Relaxed structures: Mo2Re2S5Te3

One point defect at a time was put into Mo2Re2S5Te3: Te vacancy (site 1 of 3); Te vacancy (site 3 of 3); Re vacancy (4-fold site). The perfect cell has 48 atoms. Its lattice was held, and the atoms relaxed.

Mo2Re2S5Te3 (Pm), relaxed in r2SCAN+rVV10:
{"group": "Pm", "cell": {"a": 5.704, "b": 3.248, "c": 13.328, "beta": 92.01}, "sites": [["Mo", "1a", 0.16, 0, 0.7552], ["Mo", "1b", 0.3366, 0.5, 0.2392], ["Re", "1a", 0.8909, 0, 0.2381], ["Re", "1b", 0.6111, 0.5, 0.7538], ["S", "1a", 0.1883, 0, 0.1188], ["S", "1a", 0.2033, 0, 0.3572], ["S", "1a", 0.7959, 0, 0.6519], ["S", "1b", 0.3141, 0.5, 0.8715], ["S", "1b", 0.6871, 0.5, 0.136], ["Te", "1a", 0.8167, 0, 0.8958], ["Te", "1b", 0.2905, 0.5, 0.6016], ["Te", "1b", 0.7055, 0.5, 0.3807]]}

A neutral Te vacancy (site 1 of 3) in Mo2Re2S5Te3 (Pm), 48-atom cell, relaxed in r2SCAN+rVV10:
47
Lattice="5.7031 6.4969 -0.0975 5.7031 -6.4969 -0.0975 -5.4629 0 -13.2279" pbc="T T T"
Te 1.3 -3.238 -11.962
Te 1.245 0.008 -11.97
Te 1.245 3.241 -11.97
Te -4.404 -0.011 -11.865
S 4.112 -1.553 -11.62
S -1.563 1.624 -11.631
S -1.591 -1.695 -11.523
S 4.158 1.624 -11.53
Re 2.446 -4.873 -10.139
Re 2.331 -1.552 -10.072
Mo -0.788 -0.028 -10.122
Mo 5.114 -0.013 -10.077
Mo -0.788 3.276 -10.122
Re 2.331 4.8 -10.072
Mo -0.589 -3.235 -9.98
Re 2.31 1.624 -10.045
S 7.189 0.03 -8.766
S 1.486 -3.279 -8.668
S 1.205 0.042 -8.695
S 1.205 3.207 -8.695
Te 4.169 -1.734 -8.107
Te 4.212 1.624 -8.117
Te -1.534 -1.515 -8.01
Te 7.448 -1.731 -5.16
Te 7.428 1.624 -5.223
Te 1.745 -1.517 -5.063
Te 1.867 1.624 -5.079
S 4.548 -3.291 -4.894
S -1.155 0.042 -4.796
S 4.684 -0.031 -4.813
S 4.684 3.28 -4.813
Mo 3.709 -4.873 -3.257
Re 6.257 -3.373 -3.301
Mo 3.838 -1.668 -3.269
Re 6.476 -0.036 -3.297
Mo 3.971 1.624 -3.25
Re 6.476 3.285 -3.297
Mo 3.838 4.917 -3.269
Re 0.554 0.124 -3.204
S 7.498 -1.755 -1.988
S 1.795 -1.493 -1.891
S 1.892 1.624 -1.893
S 7.473 1.624 -1.915
S 4.724 -0.044 -1.694
S 10.284 0.037 -1.735
S 4.724 3.293 -1.694
S 4.581 -3.285 -1.638

A neutral Te vacancy (site 1 of 3) in Mo2Re2S5Te3 (Pm), 48-atom cell, relaxed in rVV10:
47
Lattice="5.7742 6.6009 -0.1036 5.7742 -6.6009 -0.1036 -5.5176 0 -13.2711" pbc="T T T"
Te 1.316 -3.292 -12.038
Te 1.278 0.001 -12.049
Te 1.278 3.299 -12.049
Te -4.458 -0.008 -11.934
S 4.177 -1.591 -11.685
S -1.57 1.65 -11.687
S -1.597 -1.71 -11.581
S 4.217 1.65 -11.589
Re 2.491 -4.951 -10.166
Mo -0.777 -0.019 -10.154
Mo -0.777 3.32 -10.154
Re 2.379 -1.591 -10.106
Mo 5.178 -0.021 -10.116
Re 2.346 1.65 -10.08
Re 2.379 4.891 -10.106
Mo -0.596 -3.28 -10.012
S 7.279 0.036 -8.783
S 1.505 -3.336 -8.679
S 1.24 0.037 -8.708
S 1.24 3.264 -8.708
Te 4.245 -1.779 -8.102
Te 4.281 1.65 -8.113
Te -1.53 -1.522 -7.999
Te 7.546 1.65 -5.287
Te 7.542 -1.729 -5.221
Te 1.863 1.65 -5.166
Te 1.767 -1.572 -5.118
S 4.623 -3.341 -4.936
S 4.722 -0.019 -4.858
S 4.722 3.32 -4.858
S -1.152 0.04 -4.833
Mo 3.807 -4.951 -3.267
Re 6.358 -3.415 -3.315
Mo 3.898 -1.7 -3.285
Re 6.532 -0.013 -3.312
Mo 3.973 1.65 -3.269
Re 6.532 3.313 -3.312
Mo 3.898 5.001 -3.285
Re 0.584 0.115 -3.211
S 7.594 -1.751 -1.989
S 1.82 -1.55 -1.885
S 1.902 1.65 -1.861
S 7.593 1.65 -1.918
S 4.758 -0.029 -1.684
S 10.432 0.028 -1.725
S 4.758 3.33 -1.684
S 4.657 -3.329 -1.621

A neutral Te vacancy (site 3 of 3) in Mo2Re2S5Te3 (Pm), 48-atom cell, relaxed in r2SCAN+rVV10:
47
Lattice="5.7031 6.4969 -0.0975 5.7031 -6.4969 -0.0975 -5.4629 0 -13.2279" pbc="T T T"
Te 1.244 -3.499 -12.082
Te 1.244 3.499 -12.082
Te 1.343 0 -11.961
S 4.172 -1.575 -11.581
S 4.172 1.575 -11.581
S -1.697 -1.591 -11.434
S -1.697 1.591 -11.434
Re 2.23 -1.861 -10.174
Mo 5.346 0 -10.166
Re 2.23 1.861 -10.174
Mo -0.544 -3.249 -10.064
Mo -0.623 0 -10.061
Mo -0.544 3.249 -10.064
Re 2.146 -4.878 -9.987
Re 2.146 4.878 -9.987
S 1.458 0 -8.847
S 1.307 -3.271 -8.55
S 7.087 0 -8.589
S 1.307 3.271 -8.55
Te 4.165 -1.598 -8.274
Te 4.165 1.598 -8.274
Te -1.511 -1.629 -8.076
Te -1.511 1.629 -8.076
Te 7.447 -1.673 -5.174
Te 7.447 1.673 -5.174
Te 1.807 -1.578 -5.087
Te 1.807 1.578 -5.087
S 4.621 -3.278 -4.846
S -1.138 0 -4.782
S 4.674 0 -4.811
S 4.621 3.278 -4.846
Mo 3.798 -4.898 -3.252
Re 6.374 -3.322 -3.285
Mo 3.893 -1.646 -3.252
Re 6.458 0 -3.274
Mo 3.893 1.646 -3.252
Re 6.374 3.322 -3.285
Mo 3.798 4.898 -3.252
Re 0.575 0 -3.196
S 7.496 -1.683 -1.932
S 1.843 -1.555 -1.869
S 1.843 1.555 -1.869
S 7.496 1.683 -1.932
S 4.65 -3.283 -1.661
S 4.707 0 -1.68
S 10.308 0 -1.724
S 4.65 3.283 -1.661

A neutral Te vacancy (site 3 of 3) in Mo2Re2S5Te3 (Pm), 48-atom cell, relaxed in rVV10:
47
Lattice="5.7742 6.6009 -0.1036 5.7742 -6.6009 -0.1036 -5.5176 0 -13.2711" pbc="T T T"
Te 1.272 -3.547 -12.165
Te 1.272 3.547 -12.165
Te 1.363 0 -12.04
S 4.241 -1.595 -11.642
S 4.241 1.595 -11.642
S -1.705 -1.622 -11.492
S -1.705 1.622 -11.492
Re 2.274 -1.887 -10.213
Mo 5.421 0 -10.206
Re 2.274 1.887 -10.213
Mo -0.533 -3.305 -10.101
Mo -0.632 0 -10.1
Mo -0.533 3.305 -10.101
Re 2.185 -4.953 -10.03
Re 2.185 4.953 -10.03
S 1.476 0 -8.866
S 1.341 -3.322 -8.564
S 7.191 0 -8.613
S 1.341 3.322 -8.564
Te 4.233 -1.627 -8.267
Te 4.233 1.627 -8.267
Te -1.508 -1.658 -8.068
Te -1.508 1.658 -8.068
Te 7.551 -1.676 -5.242
Te 1.813 -1.621 -5.157
Te 1.813 1.621 -5.157
Te 7.551 1.676 -5.242
S 4.679 -3.318 -4.883
S 4.711 0 -4.863
S 4.679 3.318 -4.883
S -1.129 0 -4.8
Mo 3.868 -4.968 -3.265
Re 6.461 -3.348 -3.298
Mo 3.918 -1.663 -3.27
Re 6.501 0 -3.286
Mo 3.918 1.663 -3.27
Re 6.461 3.348 -3.298
Mo 3.868 4.968 -3.265
Re 0.623 0 -3.198
S 7.602 -1.685 -1.932
S 1.858 -1.604 -1.85
S 1.858 1.604 -1.85
S 7.602 1.685 -1.932
S 4.706 -3.319 -1.656
S 4.732 0 -1.662
S 10.458 0 -1.728
S 4.706 3.319 -1.656

A neutral Re vacancy (4-fold site) in Mo2Re2S5Te3 (Pm), 48-atom cell, relaxed in r2SCAN+rVV10:
47
Lattice="5.7031 6.4969 -0.0975 5.7031 -6.4969 -0.0975 -5.4629 0 -13.2279" pbc="T T T"
Te 1.244 -3.243 -12.028
Te 1.278 0 -11.964
Te 1.244 3.243 -12.028
Te -4.435 0 -11.832
S 4.109 -1.642 -11.659
S 4.109 1.642 -11.659
S -1.585 -1.635 -11.577
S -1.585 1.635 -11.577
Mo 4.947 0 -10.151
Re 2.375 -4.799 -10.092
Re 2.353 -1.694 -10.09
Mo -0.73 0 -10.075
Re 2.353 1.694 -10.09
Re 2.375 4.799 -10.092
Mo -0.683 -3.239 -10.044
Mo -0.683 3.239 -10.044
S 7.033 0 -8.855
S 1.327 0 -8.752
S 1.305 -3.255 -8.65
S 1.305 3.255 -8.65
Te 4.179 -1.635 -8.097
Te 4.179 1.635 -8.097
Te -1.518 -1.624 -7.999
Te -1.518 1.624 -7.999
Te 7.511 -1.6 -5.227
Te 7.511 1.6 -5.227
Te 1.744 -1.65 -5.136
Te 1.744 1.65 -5.136
S 4.679 -3.173 -4.768
S 4.604 0 -4.759
S 4.679 3.173 -4.768
S -1.101 0 -4.622
Re 6.531 -3.252 -3.288
Re 6.531 3.252 -3.288
Mo 3.806 -4.768 -3.216
Mo 3.704 -1.587 -3.238
Re 0.766 0 -3.188
Mo 3.704 1.587 -3.238
Mo 3.806 4.768 -3.216
S 7.573 -1.623 -1.995
S 7.573 1.623 -1.995
S 1.778 -1.616 -1.783
S 10.355 0 -1.807
S 1.778 1.616 -1.783
S 4.738 -3.151 -1.708
S 4.533 0 -1.674
S 4.738 3.151 -1.708

A neutral Re vacancy (4-fold site) in Mo2Re2S5Te3 (Pm), 48-atom cell, relaxed in rVV10:
47
Lattice="5.7742 6.6009 -0.1036 5.7742 -6.6009 -0.1036 -5.5176 0 -13.2711" pbc="T T T"
Te 1.276 -3.291 -12.108
Te 1.276 3.291 -12.108
Te 1.309 0 -12.047
Te -4.476 0 -11.906
S 4.178 -1.665 -11.722
S 4.178 1.665 -11.722
S -1.59 -1.664 -11.627
S -1.59 1.664 -11.627
Mo 5.031 0 -10.193
Re 2.414 -4.871 -10.131
Mo -0.672 -3.296 -10.078
Re 2.401 -1.718 -10.127
Mo -0.721 0 -10.112
Re 2.401 1.718 -10.127
Mo -0.672 3.296 -10.078
Re 2.414 4.871 -10.131
S 7.139 0 -8.879
S 1.359 0 -8.769
S 1.339 -3.303 -8.665
S 1.339 3.303 -8.665
Te 4.257 -1.657 -8.093
Te 4.257 1.657 -8.093
Te -1.518 -1.65 -7.994
Te -1.518 1.65 -7.994
Te 7.603 -1.63 -5.299
Te 7.603 1.63 -5.299
Te 1.76 -1.671 -5.185
Te 1.76 1.671 -5.185
S 4.731 -3.221 -4.803
S 4.679 0 -4.778
S 4.731 3.221 -4.803
S -1.123 0 -4.647
Re 6.609 -3.3 -3.304
Mo 3.751 -1.608 -3.25
Mo 3.751 1.608 -3.25
Re 6.609 3.3 -3.304
Mo 3.848 -4.841 -3.23
Re 0.768 0 -3.192
Mo 3.848 4.841 -3.23
S 7.656 -1.638 -2.005
S 7.656 1.638 -2.005
S 1.799 -1.643 -1.776
S 10.47 0 -1.806
S 1.799 1.643 -1.776
S 4.79 -3.202 -1.699
S 4.584 0 -1.659
S 4.79 3.202 -1.699
